Relaxed structures from a DFT study of interstitial F in HfO2 (P42/nmc)

They can include metastable forms and reference structures, such as a clean host or a free molecule. Learned potentials proposed many of the starting structures, and made any amorphous part.

A periodic cell (FHf20O40, charge -1), relaxed in r2SCAN:
61
Lattice="3.5764 7.1528 -5.2019 3.5764 7.1528 5.2019 7.1528 -3.5764 -5.2019" pbc="T T T"
O 9.909 2.587 -8.037
O 8.198 4.426 -7.576
Hf 6.426 4.529 -6.584
Hf 9.895 4.303 -6.43
O 10.218 6.184 -5.794
O 13.364 9.935 -5.459
O 9.79 2.53 -5.44
O 6.307 2.83 -5.439
O 6.172 6.24 -5.447
O 7.953 0.819 -4.978
O 8.143 4.543 -4.979
O 8.334 7.821 -5.028
O 11.723 8.057 -4.915
O 4.215 4.526 -4.669
Hf 11.553 6.187 -4.073
Hf 4.424 6.479 -4.023
Hf 8.098 9.613 -4.023
Hf 8.05 2.679 -3.887
F 6.26 8.051 -3.903
Hf 11.624 9.832 -3.926
Hf 8.271 -0.848 -3.79
Hf 7.83 6.208 -3.788
Hf 4.405 2.755 -3.743
O 6.319 -0.636 -3.147
O 9.781 6.001 -3.148
O 6.273 2.588 -2.896
O 2.53 2.674 -2.868
O 9.825 2.779 -2.898
O 6.037 5.977 -2.781
O 9.763 9.932 -2.833
O 6.486 10.128 -2.789
O 8.149 0.948 -2.354
O 7.948 4.421 -2.355
O 8.068 7.957 -2.363
O 4.453 8.136 -2.363
O 11.475 8.094 -2.371
O 4.423 0.991 -2.319
O 4.4 4.092 -2.024
O 8.123 12.005 -2.021
Hf 6.284 0.848 -1.423
Hf 2.519 4.41 -1.386
Hf 9.814 4.513 -1.423
Hf 2.685 0.892 -1.315
Hf 6.261 8.04 -1.298
Hf 6.217 4.445 -1.19
Hf 9.777 8.211 -1.226
Hf 6.305 11.647 -1.19
O 9.456 6.33 -0.591
O 6.314 2.58 -0.254
O 2.777 2.699 -0.25
O 6.357 6.306 -0.287
O 6.163 9.782 -0.297
O 0.61 1.116 0.173
O 7.954 4.456 0.285
O 4.481 7.89 0.253
O 8.037 8.2 0.255
O 4.731 4.413 0.534
Hf 8.124 6.324 1.131
Hf 4.544 6.184 1.461
O 6.416 6.269 2.338
O 4.524 7.952 2.88

A periodic cell (FHf20O40, charge +1), relaxed in r2SCAN:
61
Lattice="3.5764 7.1528 -5.2019 3.5764 7.1528 5.2019 7.1528 -3.5764 -5.2019" pbc="T T T"
O 9.793 2.579 -8.169
O 8.062 4.487 -7.558
Hf 6.27 4.526 -6.535
Hf 9.834 4.503 -6.465
O 12.967 9.701 -5.648
O 9.893 2.687 -5.514
O 6.152 2.759 -5.488
O 9.671 6.3 -5.54
O 6.276 6.263 -5.448
O 14.166 10.467 -5.362
O 8.011 1.062 -4.963
O 8.034 4.474 -4.985
O 4.306 4.471 -4.879
O 11.596 7.937 -4.947
O 7.99 8.138 -4.923
F 5.06 8.153 -4.577
Hf 8.05 6.301 -3.998
Hf 8.062 -0.645 -3.935
Hf 4.545 2.616 -3.939
Hf 8.077 2.794 -3.869
Hf 11.562 9.803 -3.915
Hf 11.712 6.237 -3.781
Hf 8.027 9.87 -3.848
Hf 4.555 6.18 -3.718
O 9.879 2.937 -2.955
O 6.329 -0.888 -2.893
O 6.278 2.629 -2.863
O 9.804 6.23 -2.92
O 9.819 9.892 -2.86
O 2.795 2.766 -2.837
O 6.365 6.326 -2.815
O 6.24 9.822 -2.796
O 8.135 0.911 -2.377
O 7.945 4.484 -2.409
O 4.503 0.879 -2.321
O 4.554 4.585 -2.28
O 11.592 8.034 -2.346
O 8.085 8.104 -2.316
O 8.001 11.658 -2.305
O 4.446 7.863 -2.227
Hf 9.755 4.602 -1.517
Hf 2.682 4.535 -1.378
Hf 6.271 7.968 -1.359
Hf 6.336 0.912 -1.332
Hf 9.838 8.085 -1.25
Hf 2.788 0.971 -1.25
Hf 6.291 4.491 -1.197
Hf 6.306 11.373 -1.234
O 6.341 2.668 -0.261
O 2.67 2.822 -0.254
O 10.141 6.224 -0.311
O 6.254 6.305 -0.205
O 6.324 9.671 -0.19
O 8.063 4.534 0.244
O 4.57 4.479 0.316
O 8.233 7.951 0.296
O 4.371 8.102 0.348
Hf 4.488 6.278 1.276
Hf 8.046 6.223 1.385
O 6.251 6.273 2.369
O 4.566 8.24 3

A periodic cell (FHf20O40, charge +3), relaxed in r2SCAN:
61
Lattice="3.5764 7.1528 -5.2019 3.5764 7.1528 5.2019 7.1528 -3.5764 -5.2019" pbc="T T T"
O 9.909 5.961 -8.051
O 9.866 2.897 -7.989
O 7.859 4.536 -7.62
Hf 9.557 4.52 -6.492
Hf 6.166 4.507 -6.445
O 6.352 2.709 -5.501
O 9.787 2.72 -5.368
O 6.133 6.284 -5.384
O 9.978 6.27 -5.419
O 13.596 9.848 -5.406
O 8.04 0.95 -5.009
O 4.478 4.354 -4.987
O 8.035 4.579 -4.995
O 8.054 8.014 -4.997
O 11.681 8.172 -5.01
F 4.531 8.041 -4.233
Hf 8.005 2.767 -3.954
Hf 8.037 -0.693 -3.86
Hf 4.468 2.613 -3.881
Hf 4.447 6.033 -3.878
Hf 11.656 6.387 -3.931
Hf 8.029 9.798 -3.882
Hf 8.014 6.315 -3.801
Hf 11.653 9.868 -3.832
O 6.254 2.764 -2.869
O 9.832 6.481 -2.864
O 9.86 9.73 -2.891
O 2.717 2.437 -2.832
O 9.741 2.543 -2.784
O 6.187 6.375 -2.781
O 6.207 9.749 -2.789
O 4.67 0.757 -2.414
O 7.988 0.819 -2.392
O 4.391 4.485 -2.391
O 8.004 4.554 -2.424
O 11.781 8.027 -2.416
O 8.09 8.095 -2.395
O 8.042 11.586 -2.404
Hf 9.937 8.038 -1.366
Hf 2.967 0.872 -1.301
Hf 6.197 4.467 -1.308
Hf 6.227 11.627 -1.296
Hf 6.335 0.909 -1.211
Hf 2.697 4.49 -1.168
Hf 9.635 4.454 -1.227
O 4.466 7.927 -1.242
Hf 6.504 8.037 -1.198
O 6.187 2.702 -0.267
O 2.668 2.664 -0.185
O 6.434 6.189 -0.213
O 9.865 6.236 -0.217
O 6.222 9.855 -0.2
O 8.106 4.392 0.209
O 4.453 4.464 0.21
O 4.587 7.975 0.223
O 8.098 8.052 0.214
Hf 8.038 6.216 1.296
Hf 4.387 6.128 1.381
O 4.111 8.086 2.325
O 6.183 6.428 2.376
O 4.497 8.122 3.718

A periodic cell (FHf20O40, atomic moments summing to 0.9 μB), relaxed in r2SCAN:
61
Lattice="3.5764 7.1528 -5.2019 3.5764 7.1528 5.2019 7.1528 -3.5764 -5.2019" pbc="T T T"
O 10.717 3.568 -10.359
O 9.784 2.544 -8.153
O 8.085 4.502 -7.569
Hf 6.301 4.493 -6.566
Hf 9.838 4.48 -6.466
O 9.615 6.263 -5.561
O 6.126 2.739 -5.528
O 9.923 2.669 -5.521
O 6.307 6.22 -5.455
O 8.021 1.036 -4.96
O 8.036 4.415 -4.987
O 4.286 4.505 -4.883
O 11.464 7.902 -4.89
O 8.026 8.106 -4.914
F 5.35 8.173 -4.446
Hf 4.523 2.651 -3.961
Hf 8.061 6.242 -4.001
Hf 11.605 9.817 -4.003
Hf 8.073 -0.673 -3.921
Hf 8.058 9.861 -3.873
Hf 8.066 2.754 -3.844
Hf 4.564 6.206 -3.715
Hf 11.688 6.231 -3.746
O 9.891 2.884 -2.97
O 6.333 -0.896 -2.897
O 6.259 2.584 -2.908
O 2.79 2.734 -2.85
O 9.781 6.219 -2.889
O 9.861 9.913 -2.916
O 6.387 6.314 -2.785
O 6.27 9.893 -2.802
O 8.104 0.871 -2.386
O 7.943 4.442 -2.414
O 4.5 0.856 -2.311
O 4.555 4.552 -2.298
O 11.596 7.989 -2.318
O 8.092 8.158 -2.314
O 8.034 11.685 -2.304
O 4.458 7.891 -2.223
Hf 2.688 4.528 -1.383
Hf 9.758 4.48 -1.44
Hf 6.299 8.03 -1.354
Hf 6.321 0.908 -1.308
Hf 9.844 8.037 -1.263
Hf 6.313 11.483 -1.254
Hf 2.791 0.938 -1.235
Hf 6.287 4.542 -1.206
O 9.105 2.549 -0.629
O 6.279 2.692 -0.303
O 2.714 2.819 -0.284
O 10.115 6.216 -0.296
O 6.209 6.352 -0.217
O 6.288 9.74 -0.213
O 7.997 4.578 0.243
O 4.585 4.492 0.318
O 8.176 7.969 0.28
O 4.342 8.117 0.366
Hf 4.506 6.28 1.267
Hf 8.064 6.252 1.397
O 6.265 6.286 2.365
O 4.556 8.213 3.027

A periodic cell (FHf20O40, charge +2, atomic moments summing to 0.9 μB), relaxed in r2SCAN:
61
Lattice="3.5764 7.1528 -5.2019 3.5764 7.1528 5.2019 7.1528 -3.5764 -5.2019" pbc="T T T"
O 9.814 2.826 -8.042
O 7.904 4.511 -7.561
Hf 9.688 4.492 -6.506
Hf 6.215 4.505 -6.406
O 6.277 2.687 -5.482
O 9.856 2.694 -5.436
O 6.214 6.291 -5.373
O 9.933 6.265 -5.425
O 13.556 9.866 -5.435
O 8.05 0.952 -4.965
O 4.474 4.407 -4.951
O 8.072 4.524 -4.954
O 8.075 8.045 -4.958
O 11.692 8.126 -4.977
F 4.513 8.05 -4.337
Hf 4.462 2.613 -3.901
Hf 8.039 2.745 -3.915
Hf 11.648 6.342 -3.931
Hf 11.612 9.849 -3.862
Hf 8.037 -0.691 -3.814
Hf 4.431 6.06 -3.819
Hf 8.021 6.288 -3.824
Hf 8.025 9.816 -3.839
O 6.268 -1.082 -2.856
O 9.783 2.467 -2.867
O 6.259 2.799 -2.883
O 9.818 6.46 -2.862
O 9.842 9.705 -2.881
O 2.695 2.477 -2.825
O 6.221 6.231 -2.795
O 6.25 9.887 -2.802
O 7.987 0.834 -2.353
O 4.662 0.856 -2.377
O 4.375 4.48 -2.358
O 8.045 4.506 -2.385
O 11.723 8.023 -2.368
O 8.118 11.616 -2.368
O 8.012 8.061 -2.337
O 4.481 8.035 -1.889
Hf 9.874 8.034 -1.36
Hf 2.975 0.887 -1.268
Hf 6.198 4.447 -1.333
Hf 6.284 11.646 -1.323
Hf 6.339 0.901 -1.198
Hf 2.658 4.44 -1.183
Hf 9.651 4.49 -1.182
Hf 6.358 8.022 -1.165
O 6.286 2.699 -0.263
O 2.634 2.641 -0.172
O 6.28 6.176 -0.194
O 9.883 6.261 -0.211
O 6.269 9.858 -0.212
O 4.449 4.399 0.229
O 8.096 4.452 0.252
O 4.571 8.024 0.281
O 8.041 8.011 0.263
Hf 4.461 6.158 1.286
Hf 8.029 6.234 1.344
O 6.224 6.459 2.385
O 4.099 8.044 2.375
O 4.513 8.123 3.748

A periodic cell (FHf20O40, charge +5), relaxed in r2SCAN:
61
Lattice="3.5764 7.1528 -5.2019 3.5764 7.1528 5.2019 7.1528 -3.5764 -5.2019" pbc="T T T"
O 9.656 2.706 -8.011
O 8.005 4.514 -7.369
Hf 9.938 4.514 -6.578
Hf 6.123 4.253 -6.532
O 9.785 6.306 -5.472
O 6.237 2.583 -5.373
O 9.763 2.773 -5.427
O 13.407 9.894 -5.424
O 7.927 8.104 -5.092
O 8.009 0.888 -5.02
O 4.58 4.549 -5.01
O 11.597 8.047 -5.033
O 7.806 4.558 -4.895
Hf 8.09 -0.89 -3.962
Hf 7.981 2.621 -3.972
Hf 8.268 6.388 -4.042
Hf 4.548 2.748 -3.944
Hf 4.196 6.287 -3.931
Hf 11.699 6.285 -3.916
F 6.219 6.461 -3.938
Hf 11.461 9.691 -3.851
Hf 7.923 9.861 -3.867
O 9.766 2.982 -2.877
O 6.353 -0.924 -2.837
O 2.775 2.832 -2.793
O 6.252 2.794 -2.762
O 9.882 6.134 -2.829
O 6.18 9.784 -2.772
O 9.71 9.814 -2.741
O 4.531 0.916 -2.484
O 8.072 1.004 -2.444
O 4.447 4.738 -2.387
O 7.461 5.133 -2.442
O 4.526 7.844 -2.446
O 7.971 7.918 -2.446
O 11.53 8.015 -2.406
O 7.915 11.639 -2.414
O 2.601 -0.833 -1.507
O 8.057 4.335 -1.481
Hf 2.806 1.232 -1.376
Hf 10.189 4.483 -1.352
Hf 6.303 0.959 -1.35
Hf 2.589 4.604 -1.336
Hf 9.732 7.964 -1.311
Hf 6.21 11.669 -1.299
Hf 6.253 8.158 -1.24
Hf 5.96 4.42 -1.099
O 6.185 6.297 -0.316
O 2.667 2.835 -0.177
O 9.768 6.206 -0.217
O 6.285 9.92 -0.19
O 6.181 2.64 -0.124
O 0.99 0.911 0.083
O 4.44 8.139 0.122
O 8.007 8.098 0.162
O 4.389 4.516 0.256
O 7.881 4.482 0.77
Hf 4.339 6.373 1.204
Hf 8.181 6.406 1.299
O 6.237 6.189 2.23
O 4.666 8.125 2.657

A periodic cell (FHf20O40, charge +4, atomic moments summing to 0.9 μB), relaxed in r2SCAN:
61
Lattice="3.5764 7.1528 -5.2019 3.5764 7.1528 5.2019 7.1528 -3.5764 -5.2019" pbc="T T T"
O 9.642 2.698 -8.012
O 8.02 4.528 -7.447
Hf 9.877 4.538 -6.585
Hf 6.209 4.232 -6.505
O 9.729 6.337 -5.518
O 6.242 2.55 -5.365
O 9.776 2.793 -5.418
O 13.416 9.921 -5.409
O 7.87 8.088 -5.081
O 8.006 0.884 -4.959
O 11.607 8.099 -4.979
O 4.606 4.544 -4.945
O 7.821 4.528 -4.809
Hf 8.253 6.381 -4.061
Hf 8.095 -0.922 -3.979
Hf 4.554 2.681 -3.977
Hf 7.992 2.617 -3.913
Hf 4.204 6.268 -3.894
Hf 11.738 6.367 -3.882
F 6.209 6.503 -3.906
Hf 11.475 9.837 -3.874
Hf 7.946 9.869 -3.827
O 6.355 -0.94 -2.876
O 9.877 6.13 -2.858
O 2.823 2.845 -2.786
O 6.213 2.8 -2.762
O 9.87 2.827 -2.839
O 6.149 9.789 -2.782
O 9.779 9.782 -2.737
O 4.517 0.876 -2.485
O 8.055 1.033 -2.377
O 7.414 5.279 -2.379
O 4.496 7.862 -2.448
O 7.977 7.964 -2.438
O 4.466 4.827 -2.293
O 11.562 7.955 -2.341
O 7.971 11.451 -2.304
O 8.097 4.218 -1.833
O 2.566 -0.847 -1.511
Hf 2.816 1.232 -1.367
Hf 10.207 4.466 -1.385
Hf 6.273 0.968 -1.348
Hf 2.626 4.613 -1.311
Hf 9.749 7.945 -1.31
Hf 6.232 8.199 -1.255
Hf 6.238 11.705 -1.299
Hf 6.018 4.423 -1.03
O 6.063 6.368 -0.334
O 2.682 2.849 -0.179
O 9.756 6.156 -0.249
O 6.301 9.936 -0.178
O 6.105 2.6 -0.119
O 1.011 0.905 0.063
O 4.404 8.235 0.109
O 7.996 8.032 0.174
O 4.42 4.529 0.327
O 7.702 4.498 0.47
Hf 4.379 6.457 1.118
Hf 8.168 6.281 1.307
O 6.203 6.157 2.229
O 4.681 8.143 2.634

A periodic cell (FHf20O40, charge +3), relaxed in r2SCAN:
61
Lattice="3.5764 7.1528 -5.2019 3.5764 7.1528 5.2019 7.1528 -3.5764 -5.2019" pbc="T T T"
O 9.783 2.668 -8.004
O 7.916 4.45 -7.651
F 7.995 1.254 -6.705
Hf 9.76 4.507 -6.627
Hf 6.3 4.445 -6.44
O 9.825 6.338 -5.603
O 6.305 6.253 -5.508
O 9.65 2.681 -5.355
O 13.388 9.801 -5.388
O 6.402 2.685 -5.301
O 8.103 4.628 -5.06
O 4.444 4.367 -4.974
O 7.995 8.209 -5.037
O 11.431 8.187 -4.919
Hf 11.45 6.226 -4.177
Hf 8.046 -1.154 -3.951
Hf 8.01 6.414 -3.975
Hf 11.593 10.007 -3.968
Hf 4.803 2.652 -3.853
Hf 8.172 3.01 -3.875
Hf 4.409 6.144 -3.889
Hf 8.06 9.938 -3.839
O 7.911 0.922 -3.709
O 6.223 -1.23 -3.028
O 2.939 2.314 -2.978
O 9.841 6.69 -3.009
O 6.252 6.155 -2.927
O 6.238 9.918 -2.898
O 9.829 9.692 -2.802
O 9.86 2.642 -2.736
O 6.438 2.796 -2.674
O 8.222 4.637 -2.461
O 4.492 7.978 -2.485
O 4.635 0.848 -2.432
O 4.535 4.436 -2.363
O 7.86 8.072 -2.43
O 8.128 11.597 -2.332
O 7.971 0.784 -2.248
Hf 2.63 0.888 -1.353
Hf 6.405 4.616 -1.376
Hf 9.594 8.049 -1.372
Hf 6.153 8.096 -1.321
Hf 6.361 11.608 -1.303
Hf 9.927 4.44 -1.237
Hf 2.858 4.557 -1.22
Hf 6.189 1.135 -1.115
O 2.431 2.759 -0.352
O 10.091 6.336 -0.366
O 6.261 6.321 -0.259
O 5.992 9.853 -0.349
O 6.215 2.926 -0.137
O 0.929 0.728 0.114
O 8.131 4.581 0.134
O 4.305 7.972 0.086
O 8.098 8.105 0.158
O 4.338 4.548 0.291
Hf 4.439 6.327 1.306
Hf 8.005 6.35 1.315
O 6.221 6.418 2.322
O 5.692 10.657 2.267
O 4.385 8.183 2.711

A periodic cell (FHf20O40, charge +2, atomic moments summing to 0.9 μB), relaxed in r2SCAN:
61
Lattice="3.5764 7.1528 -5.2019 3.5764 7.1528 5.2019 7.1528 -3.5764 -5.2019" pbc="T T T"
O 9.799 2.679 -8.033
O 7.943 4.442 -7.605
F 7.988 1.329 -6.867
Hf 9.775 4.508 -6.605
Hf 6.273 4.479 -6.456
O 9.832 6.298 -5.557
O 6.278 6.267 -5.489
O 6.309 2.71 -5.38
O 9.719 2.753 -5.411
O 13.36 9.812 -5.419
O 8.06 4.592 -5.01
O 8.016 8.153 -4.988
O 4.45 4.431 -4.949
O 11.386 8.171 -4.807
O 8.069 0.943 -4.343
Hf 11.469 6.222 -4.124
Hf 8.037 -1.031 -3.918
Hf 4.755 2.71 -3.879
Hf 8.164 2.911 -3.899
Hf 4.417 6.214 -3.894
Hf 8.024 6.373 -3.936
Hf 8.045 9.909 -3.88
Hf 11.585 9.992 -3.929
O 6.226 -1.151 -2.995
O 2.911 2.274 -3.008
O 9.85 6.624 -2.958
O 6.237 6.153 -2.919
O 6.254 9.873 -2.9
O 9.862 2.66 -2.78
O 6.421 2.751 -2.753
O 9.795 9.722 -2.843
O 4.598 0.827 -2.37
O 8.194 4.611 -2.411
O 4.476 7.997 -2.428
O 7.878 8.039 -2.383
O 4.521 4.404 -2.323
O 8.102 11.609 -2.332
O 8.007 0.762 -2.147
Hf 6.395 4.598 -1.368
Hf 2.674 0.882 -1.33
Hf 6.148 8.114 -1.303
Hf 9.593 8.068 -1.341
Hf 6.325 11.627 -1.325
Hf 6.239 1.079 -1.152
Hf 9.912 4.456 -1.233
Hf 2.841 4.565 -1.191
O 2.53 2.722 -0.37
O 9.996 6.329 -0.351
O 6.261 6.312 -0.265
O 6.034 9.88 -0.331
O 6.197 2.89 -0.203
O 4.378 7.992 0.135
O 0.899 0.796 0.176
O 8.097 4.566 0.187
O 8.088 8.11 0.203
O 4.326 4.551 0.31
Hf 4.46 6.327 1.316
Hf 8.021 6.347 1.313
O 6.235 6.37 2.332
O 5.723 10.655 2.284
O 4.406 8.155 2.766

A periodic cell (FHf48O96, charge -1), relaxed in r2SCAN:
145
Lattice="0 -7.1528 10.4038 7.1528 -10.7293 0 7.1528 10.7293 0" pbc="T T T"
O 7.715 -9.718 0.238
O 4.802 0.77 0.234
O 8.013 -6.357 0.283
O 4.36 -6.17 0.304
O 8.156 -2.782 0.324
O 11.605 -2.727 0.311
O 4.492 -2.593 0.283
O 8.127 0.897 0.319
O 11.546 0.875 0.319
O 4.562 4.382 0.347
O 8.074 4.501 0.305
O 7.974 8.129 0.339
Hf 0.916 -0.75 1.235
Hf 4.45 2.526 1.231
Hf 8.047 -4.561 1.301
Hf 11.622 -4.554 1.321
Hf 4.469 -4.394 1.301
Hf 8.024 -0.947 1.27
Hf 11.65 -0.923 1.3
F 2.685 0.896 1.281
Hf 8.02 2.703 1.296
Hf 11.643 2.724 1.263
Hf 8.055 6.334 1.311
Hf 8.18 -8.076 1.403
Hf 4.339 -0.872 1.397
O 6.306 -8.029 2.244
O 2.701 -4.528 2.301
O 6.259 -4.476 2.305
O 9.812 -4.435 2.318
O 6.207 -0.937 2.25
O 9.84 -0.867 2.306
O 13.483 -0.898 2.303
O 9.828 2.633 2.296
O 6.188 2.676 2.304
O 6.265 6.256 2.294
O 9.948 -7.76 2.388
O 2.58 -1.185 2.378
O 8.081 -9.772 2.927
O 4.48 -6.323 2.885
O 8.045 -6.225 2.903
O 4.467 -2.734 2.908
O 8.035 -2.622 2.905
O 11.632 -2.636 2.894
O 4.442 0.829 2.925
O 8.008 0.882 2.902
O 11.66 0.883 2.896
O 8.043 4.406 2.889
O 11.65 -6.025 2.986
O 0.876 -2.905 2.976
Hf 9.841 0.891 3.823
Hf 6.262 -9.848 3.917
Hf 2.691 -6.294 3.878
Hf 6.253 -6.254 3.887
Hf 9.86 -6.21 3.923
Hf 2.656 -2.708 3.938
Hf 6.254 -2.667 3.894
Hf 13.412 -2.702 3.895
Hf 9.832 -2.64 3.875
Hf 6.257 0.921 3.923
Hf 6.276 4.498 3.891
Hf 2.687 0.91 3.989
O 6.319 -11.645 4.906
O 6.291 -8.042 4.877
O 9.804 -8.028 4.941
O 2.695 -4.531 4.908
O 6.228 -4.461 4.902
O 13.436 -4.472 4.931
O 9.8 -4.398 4.929
O 2.684 -0.878 4.935
O 6.181 -0.882 4.892
O 9.837 -0.866 4.915
O 9.845 2.642 4.9
O 6.208 2.712 4.909
O 4.548 -9.847 5.487
O 8.056 -9.828 5.517
O 4.493 -6.281 5.481
O 8.056 -6.226 5.494
O 11.54 -6.235 5.527
O 0.96 -2.69 5.526
O 4.431 -2.688 5.515
O 11.634 -2.673 5.484
O 7.994 -2.646 5.498
O 4.431 0.921 5.518
O 7.958 0.899 5.498
O 8.044 4.449 5.482
Hf 8.045 -11.617 6.518
Hf 4.479 -8.062 6.48
Hf 8.07 -8.005 6.496
Hf 11.586 -8.018 6.536
Hf 0.874 -4.488 6.487
Hf 4.491 -4.485 6.485
Hf 8.06 -4.44 6.502
Hf 11.578 -4.449 6.516
Hf 4.467 -0.886 6.504
Hf 8.025 -0.884 6.519
Hf 11.607 -0.9 6.497
Hf 8.006 2.68 6.501
O 9.842 -11.697 7.526
O 6.243 -11.633 7.505
O 9.815 -8.133 7.536
O 2.672 -8.042 7.481
O 6.273 -8.04 7.476
O 2.679 -4.497 7.496
O 6.275 -4.503 7.5
O 13.384 -4.491 7.489
O 9.82 -4.377 7.524
O 6.243 -0.888 7.507
O 9.822 -0.819 7.5
O 6.228 2.713 7.508
O 8.02 -13.445 8.101
O 8.058 -9.937 8.106
O 4.476 -9.8 8.088
O 0.878 -6.257 8.082
O 4.474 -6.278 8.08
O 8.105 -6.268 8.074
O 11.547 -6.268 8.089
O 4.489 -2.732 8.115
O 8.037 -2.632 8.098
O 11.592 -2.621 8.082
O 4.46 0.859 8.11
O 8.016 0.926 8.112
Hf 2.677 -6.254 9.02
Hf 6.219 -13.394 9.084
Hf 6.277 -9.858 9.08
Hf 9.834 -9.888 9.149
Hf 2.67 -9.803 9.063
Hf 6.305 -6.298 9.085
Hf 13.352 -6.225 9.1
Hf 2.678 -2.715 9.055
Hf 6.269 -2.692 9.132
Hf 9.817 -2.653 9.145
Hf 6.226 0.89 9.135
Hf 9.821 -6.277 9.191
O 5.932 -15.144 10.011
O 6.578 -8.109 10.007
O 9.884 -11.727 10.125
O 6.251 -11.625 10.125
O 9.835 -8.095 10.123
O 2.6 -8.013 10.074
O 13.3 -8.042 10.092
O 2.762 -4.502 10.079
O 6.375 -4.488 10.087
O 9.837 -4.443 10.111
O 6.264 -0.9 10.114
O 9.78 -0.805 10.104

A periodic cell (FHf48O96, charge +1), relaxed in r2SCAN:
145
Lattice="0 -7.1528 10.4038 7.1528 -10.7293 0 7.1528 10.7293 0" pbc="T T T"
O 4.583 -6.315 0.294
O 8.013 -6.228 0.313
O 4.482 -2.713 0.3
O 8.023 -2.646 0.275
O 4.467 0.899 0.259
O 8.022 0.914 0.282
O 11.586 0.929 0.255
O 4.476 4.484 0.283
O 7.975 4.482 0.297
O 7.98 8.032 0.271
O 11.359 -2.712 0.366
F 1.478 0.945 0.584
Hf 4.486 -4.499 1.323
Hf 11.584 -4.478 1.319
Hf 8.041 -4.411 1.273
Hf 4.493 -0.889 1.252
Hf 8.017 -0.868 1.297
Hf 11.524 -0.898 1.336
Hf 4.442 2.691 1.28
Hf 8.007 2.698 1.313
Hf 11.582 2.658 1.325
Hf 8.038 6.245 1.301
Hf 8.025 -7.91 1.364
Hf 0.968 -1.015 1.479
O 6.237 -8.145 2.31
O 9.839 -8.055 2.341
O 6.282 -4.602 2.309
O 9.792 -4.555 2.321
O 2.664 -4.504 2.313
O 13.371 -1 2.26
O 6.24 -0.941 2.31
O 9.809 2.646 2.319
O 6.229 2.69 2.312
O 6.254 6.313 2.3
O 2.789 -0.981 2.372
O 9.754 -0.906 2.355
O 8.043 -9.993 2.932
O 8.031 -6.413 2.91
O 4.447 -6.31 2.894
O 4.508 -2.829 2.904
O 8.026 -2.748 2.869
O 11.567 -2.703 2.911
O 0.925 -2.646 2.898
O 11.591 0.821 2.883
O 4.465 0.89 2.867
O 8.007 0.9 2.879
O 4.473 4.485 2.877
O 8.027 4.461 2.898
Hf 6.233 -9.859 3.895
Hf 2.661 -6.257 3.903
Hf 6.232 -6.273 3.916
Hf 9.843 -6.292 3.893
Hf 2.739 -2.697 3.932
Hf 6.264 -2.68 3.915
Hf 9.794 -2.691 3.919
Hf 13.377 -2.696 3.873
Hf 2.695 0.878 3.914
Hf 6.23 0.906 3.901
Hf 9.787 0.889 3.904
Hf 6.236 4.471 3.916
O 6.257 -11.648 4.907
O 6.254 -8.089 4.903
O 9.846 -8.072 4.939
O 2.723 -4.491 4.926
O 6.273 -4.484 4.921
O 9.845 -4.5 4.911
O 13.369 -4.462 4.9
O 2.723 -0.9 4.937
O 6.285 -0.895 4.895
O 9.78 -0.9 4.918
O 6.274 2.685 4.909
O 9.837 2.686 4.915
O 4.467 -9.853 5.483
O 8.067 -9.857 5.497
O 4.527 -6.27 5.479
O 8.048 -6.283 5.489
O 11.623 -6.28 5.454
O 0.935 -2.696 5.494
O 4.495 -2.676 5.483
O 8.057 -2.701 5.48
O 11.594 -2.666 5.479
O 4.495 0.899 5.476
O 8.067 0.912 5.477
O 8.058 4.494 5.519
Hf 11.589 -4.47 6.447
Hf 8.075 -11.639 6.5
Hf 4.514 -8.064 6.489
Hf 8.086 -8.086 6.506
Hf 11.624 -8.056 6.497
Hf 0.957 -4.457 6.545
Hf 4.528 -4.485 6.481
Hf 8.056 -4.504 6.48
Hf 4.479 -0.89 6.504
Hf 8.117 -0.907 6.471
Hf 11.681 -0.905 6.504
Hf 8.105 2.683 6.483
O 6.293 -11.597 7.523
O 9.848 -11.604 7.515
O 9.855 -8.07 7.536
O 6.295 -8.013 7.506
O 2.725 -7.942 7.511
O 13.392 -4.51 7.486
O 2.765 -4.392 7.496
O 6.299 -4.402 7.529
O 9.817 -4.33 7.488
O 9.895 -0.882 7.512
O 6.307 -0.768 7.464
O 6.3 2.806 7.492
O 11.515 -6.189 7.996
O 8.056 -13.442 8.097
O 4.5 -9.784 8.083
O 8.068 -9.814 8.091
O 4.536 -6.196 8.062
O 8.082 -6.205 8.08
O 11.681 -2.672 8.101
O 4.526 -2.575 8.08
O 8.045 -2.55 8.102
O 4.507 0.911 8.093
O 8.141 0.945 8.05
O 0.964 -6.096 8.185
Hf 13.331 -6.144 8.878
Hf 9.858 -2.674 9.045
Hf 6.367 0.755 8.978
Hf 2.757 -9.849 9.123
Hf 6.301 -9.836 9.091
Hf 9.876 -9.825 9.128
Hf 2.791 -6.254 9.095
Hf 6.304 -6.256 9.093
Hf 9.826 -6.239 9.148
Hf 2.733 -2.67 9.069
Hf 6.28 -2.708 9.126
Hf 6.299 -13.422 9.159
O 12.91 -8.247 10.02
O 6.476 -15.281 10.117
O 6.277 -11.61 10.112
O 9.757 -11.645 10.096
O 2.732 -8.073 10.121
O 6.238 -8.036 10.105
O 9.792 -8.007 10.142
O 6.247 -4.477 10.121
O 2.743 -4.422 10.089
O 9.805 -4.425 10.115
O 6.196 -0.882 10.095
O 9.854 -0.916 10.126
O 6.975 3.256 10.224
